Relaxed structures: CrVO4

In CrVO4, every V atom was replaced by Nb or Ta. Each began in the structure of CrVO4, and the atoms and the lattice relaxed within its symmetry.

CrTaO4 (Cmmm), held on the lattice of CrVO4, spin-polarized, relaxed in PBE (VASP):
{"group": "Cmmm", "cell": {"a": 6.36, "b": 6.432, "c": 2.882}, "sites": [["Cr", "2c", 0, 0.5, 0.5], ["O", "4g", 0.1956, 0.5, 0], ["O", "4j", 0, 0.2055, 0.5], ["Ta", "2a", 0, 0, 0]]}
